NiSbAs (Pmn21)

The starting structure is a calculated one, made by putting other elements into a structure from the Materials Project or the Crystallography Open Database and relaxing it with the learned potential PET-OMat.

We optimised the atoms and lattice with plane-wave r2SCAN in our DFT code, keeping the symmetry. For comparison we relaxed it with PBEsol (our DFT code) and the machine-learned potential MACE-MPA-0.

Computing times, on virtual CPUs of a shared AMD EPYC server
Method | k-points | One run
r2SCAN (our DFT code) | 10×7×6 | 95 s on 1 CPU
r2SCAN (GPAW) | 10×7×6 | not given
PBEsol (our DFT code) | 10×7×6 | 56 s on 1 CPU
r2SCAN (VASP) | 10×7×6 | not given
SCAN+rVV10 (VASP) | 10×7×6 | not given
HSE06 (our DFT code) | 10×7×6 | 76 s on 6 CPUs
HSE03+SOC (our DFT code) | 10×7×6 | 4.9 min on 16 CPUs
MACE-MPA-0 | n/a | under 1 s on 1 CPU
PBEsol+DMFT (w2dynamics) | 10×8×6 | not given
One run is the wall time to compute the 6-atom cell from scratch, at fixed geometry with those k-points, plus any analysis of its bands, orbitals and charges, which differs between methods. DMFT's k-points and times are for primitive cells, which can have fewer atoms, and one run covers its bands and all the iterations of its loop.

The properties listed below are for a state with no moment on Ni. The density of states is a broadened average over interpolated bands, and can be 20% or more from the value at the Fermi level itself.

data_NiSbAs
_symmetry_space_group_name_H-M 'Pmn21'
_symmetry_Int_Tables_number 31
_cell_length_a 3.734
_cell_length_b 4.936
_cell_length_c 6.055
_cell_angle_alpha 90
_cell_angle_beta 90
_cell_angle_gamma 90
loop_
_atom_site_label
_atom_site_fract_x
_atom_site_fract_y
_atom_site_fract_z
Ni1 0 0.2253 0.9999
As1 0 0.0342 0.6412
Sb1 0 0.4612 0.3693

At 0 K, PBEsol finds no imaginary vibration at the zone centre.

Property | Method and value
Formation energy (eV/atom) | r2SCAN gives −0.229, PBEsol gives −0.258, MACE-MPA-0 gives −0.220
Volume per atom (Å³) | r2SCAN gives 18.60, PBEsol gives 18.20, MACE-MPA-0 gives 18.91
Bulk modulus (GPa) | PBEsol gives 114, MACE-MPA-0 gives 103
Density of states at E_F (states/eV per atom) | r2SCAN gives 0.38, PBEsol gives 0.41
Shear modulus (GPa) | PBEsol gives 51, MACE-MPA-0 gives 43
Debye temperature from elasticity (K) | PBEsol gives 326, MACE-MPA-0 gives 301
Highest phonon at Γ (cm⁻¹) | PBEsol gives 268, MACE-MPA-0 gives 251

It has no band gap in r2SCAN. It has none in HSE06 or HSE03+SOC either. Dynamical mean-field theory (PBEsol+DMFT in w2dynamics; U = 8.5 eV and J = 0.93 eV on Ni d; a static U of 2 eV on As p and 2 eV on Sb p) describes the paramagnet at 600 K. Such results depend on U and J, and some true Mott insulators stay metals. The paramagnet is a Fermi liquid. It has a mass enhancement of 1.1 and no large unscreened d moment.